Relaxed structures: Ru3Ir2Ni2

Biaxial strain was applied to Ru3Ir2Ni2 in the (10-10) plane. Positive strain is tensile. Indices refer to the conventional cell of the ordered crystal (R-3m). The atoms and the rest of the lattice relaxed, so that the only stress is the imposed one.

Ru3Ir2Ni2 (R-3m), -1% biaxial strain in the (10-10) plane, relaxed in r2SCAN:
{"group": "C2/m", "cell": {"a": 4.642, "b": 2.636, "c": 14.779, "beta": 95.71}, "sites": [["Ir", "4i", 0.1421, 0.5, 0.9246], ["Ni", "4i", 0.0711, 0, 0.2146], ["Ru", "2d", 0, 0.5, 0.5], ["Ru", "4i", 0.2151, 0, 0.646]]}

Ru3Ir2Ni2 (R-3m), -1% biaxial strain in the (10-10) plane, relaxed in PBEsol:
{"group": "C2/m", "cell": {"a": 4.622, "b": 2.624, "c": 14.735, "beta": 95.7}, "sites": [["Ir", "4i", 0.1421, 0.5, 0.9248], ["Ni", "4i", 0.0712, 0, 0.2148], ["Ru", "2d", 0, 0.5, 0.5], ["Ru", "4i", 0.2151, 0, 0.6457]]}

Ru3Ir2Ni2 (R-3m), +1% biaxial strain in the (10-10) plane, relaxed in r2SCAN:
{"group": "C2/m", "cell": {"a": 4.582, "b": 2.689, "c": 15.088, "beta": 96.09}, "sites": [["Ir", "4i", 0.1411, 0.5, 0.9251], ["Ni", "4i", 0.072, 0, 0.2145], ["Ru", "2d", 0, 0.5, 0.5], ["Ru", "4i", 0.2153, 0, 0.6453]]}

Ru3Ir2Ni2 (R-3m), +1% biaxial strain in the (10-10) plane, relaxed in PBEsol:
{"group": "C2/m", "cell": {"a": 4.563, "b": 2.677, "c": 15.043, "beta": 96.08}, "sites": [["Ir", "4i", 0.1413, 0.5, 0.9253], ["Ni", "4i", 0.072, 0, 0.2147], ["Ru", "2d", 0, 0.5, 0.5], ["Ru", "4i", 0.2152, 0, 0.645]]}

Ru3Ir2Ni2 (R-3m), +2% biaxial strain in the (10-10) plane, relaxed in r2SCAN:
{"group": "C2/m", "cell": {"a": 4.554, "b": 2.715, "c": 15.242, "beta": 96.27}, "sites": [["Ir", "4i", 0.1405, 0.5, 0.9253], ["Ni", "4i", 0.0726, 0, 0.2145], ["Ru", "2d", 0, 0.5, 0.5], ["Ru", "4i", 0.2151, 0, 0.6449]]}

Ru3Ir2Ni2 (R-3m), +2% biaxial strain in the (10-10) plane, relaxed in PBEsol:
{"group": "C2/m", "cell": {"a": 4.536, "b": 2.704, "c": 15.197, "beta": 96.27}, "sites": [["Ir", "4i", 0.1408, 0.5, 0.9256], ["Ni", "4i", 0.0726, 0, 0.2147], ["Ru", "2d", 0, 0.5, 0.5], ["Ru", "4i", 0.215, 0, 0.6446]]}

Ru3Ir2Ni2 (R-3m), +2% biaxial strain in the (10-10) plane, other dimensions held, relaxed in r2SCAN:
{"group": "C2/m", "cell": {"a": 4.611, "b": 2.715, "c": 15.229, "beta": 95.79}, "sites": [["Ir", "4i", 0.1419, 0.5, 0.9254], ["Ni", "4i", 0.0717, 0, 0.2143], ["Ru", "2d", 0, 0.5, 0.5], ["Ru", "4i", 0.2139, 0, 0.6448]]}

Ru3Ir2Ni2 (R-3m), +2% biaxial strain in the (10-10) plane, other dimensions held, relaxed in PBEsol:
{"group": "C2/m", "cell": {"a": 4.592, "b": 2.704, "c": 15.184, "beta": 95.79}, "sites": [["Ir", "4i", 0.1422, 0.5, 0.9257], ["Ni", "4i", 0.0717, 0, 0.2145], ["Ru", "2d", 0, 0.5, 0.5], ["Ru", "4i", 0.2138, 0, 0.6445]]}
